Relaxed structures: AgSbO2

In AgSbO2, every Sb atom was replaced by P, As or Bi. Each began in the structure of AgSbO2, and the atoms and the lattice relaxed within its symmetry.

AgSbO2 (P4mm), unstable to distortion according to a learned potential, relaxed in PBE+D3(BJ) (Quantum ESPRESSO):
{"group": "P4mm", "cell": {"a": 3.81, "c": 4.057}, "sites": [["Ag", "1a", 0, 0, 0.6792], ["O", "2c", 0, 0.5, 0.0315], ["Sb", "1b", 0.5, 0.5, 0.2579]]}

AgAsO2 (P4mm), unstable to distortion according to a learned potential, relaxed in PBE+D3(BJ) (Quantum ESPRESSO):
{"group": "P4mm", "cell": {"a": 3.653, "c": 3.928}, "sites": [["Ag", "1a", 0, 0, 0.6526], ["As", "1b", 0.5, 0.5, 0.2493], ["O", "2c", 0, 0.5, 0.0491]]}

AgAsO2 (P4mm), held on the lattice of AgSbO2, relaxed in PBE+D3(BJ) (Quantum ESPRESSO):
{"group": "P4mm", "cell": {"a": 3.81, "c": 4.058}, "sites": [["Ag", "1a", 0, 0, 0.6771], ["As", "1b", 0.5, 0.5, 0.2263], ["O", "2c", 0, 0.5, 0.0483]]}
